Computed properties of La2CrO6 (I-42m)

This crystal was derived from La2MoO6 (I-42m) by replacing Mo by Cr.

Method
The geometry is from PBEsol (VASP, 520 eV cutoff) under symmetry constraints. Single-point runs followed with local-orbital PBEsol+U (SIESTA; U = 3 eV on Cr 3d). Values from the machine-learned potential PET-OMAD-S follow a separate relaxation.

Computing times, on virtual CPUs of a shared server
Method | k-points | One run
PBEsol (VASP) | 6×6×6 | not given
PBEsol+U (SIESTA) | 6×6×6 | 94 s on 4 CPUs
PET-OMAD-S | n/a | under 1 s on 1 CPU
One run is the wall time to compute the 9-atom cell from scratch, at fixed geometry with those k-points, plus any analysis of its bands, orbitals and charges, which differs between methods.

The properties listed below are for a state with no moment on Cr.

Structure
The crystal is tetragonal (I-42m). Its primitive cell in POSCAR format:
La2CrO6
1.0
-2.1197 2.1197 7.7359
2.1197 -2.1197 7.7359
2.1197 2.1197 -7.7359
O Cr La
6 1 2
Direct
0.2833 0.843 0
0.7167 0.7167 0.5597
0.843 0.2833 0
0.157 0.157 0.4403
0.75 0.25 0.5
0.25 0.75 0.5
0 0 0
0.6765 0.6765 0
0.3235 0.3235 0

La has 6 O at 2.41 to 2.43 Å; Cr has 4 O at 1.64 Å.

Properties
Property | Method and value
Band gap (eV) | PBEsol gives 2.29, PBEsol+U gives 2.54
Formation energy (eV/atom) | PBEsol gives −2.860
Volume per atom (Å³) | PBEsol gives 15.45, PET-OMAD-S gives 16.09
Harmonic-mean electron mass (m_e) | PBEsol+U gives 1.377

In PBEsol the gap is indirect; the valence edge is mainly O p; the conduction edge is mainly Cr d.

Stability
At 0 K, PET-OMAD-S finds it unstable, with imaginary vibration at the zone centre (down to 65i cm⁻¹).